Relaxed structures: BaTaO3

In BaTaO3, every Ta atom was replaced by Ti or Nb. Each began in the structure of BaTaO3, and the atoms and the lattice relaxed within its symmetry.

BaTaO3 (Pm-3m), relaxed in revTPSS (VASP):
{"group": "Pm-3m", "cell": {"a": 4.098}, "sites": [["Ba", "1a", 0, 0, 0], ["O", "3c", 0, 0.5, 0.5], ["Ta", "1b", 0.5, 0.5, 0.5]]}

BaTiO3 (Pm-3m), unstable to distortion according to a learned potential, relaxed in revTPSS (VASP):
{"group": "Pm-3m", "cell": {"a": 4.005}, "sites": [["Ba", "1a", 0, 0, 0], ["O", "3c", 0, 0.5, 0.5], ["Ti", "1b", 0.5, 0.5, 0.5]]}

BaNbO3 (Pm-3m), relaxed in revTPSS (VASP):
{"group": "Pm-3m", "cell": {"a": 4.102}, "sites": [["Ba", "1a", 0, 0, 0], ["Nb", "1b", 0.5, 0.5, 0.5], ["O", "3c", 0, 0.5, 0.5]]}

BaTiO3 (Pm-3m), held on the lattice of BaTaO3, relaxed in r2SCAN (VASP):
{"group": "Pm-3m", "cell": {"a": 4.096}, "sites": [["Ba", "1a", 0, 0, 0], ["O", "3c", 0, 0.5, 0.5], ["Ti", "1b", 0.5, 0.5, 0.5]]}

BaTiO3 (Pm-3m), held on the lattice of BaTaO3, relaxed in revTPSS (VASP):
{"group": "Pm-3m", "cell": {"a": 4.098}, "sites": [["Ba", "1a", 0, 0, 0], ["O", "3c", 0, 0.5, 0.5], ["Ti", "1b", 0.5, 0.5, 0.5]]}
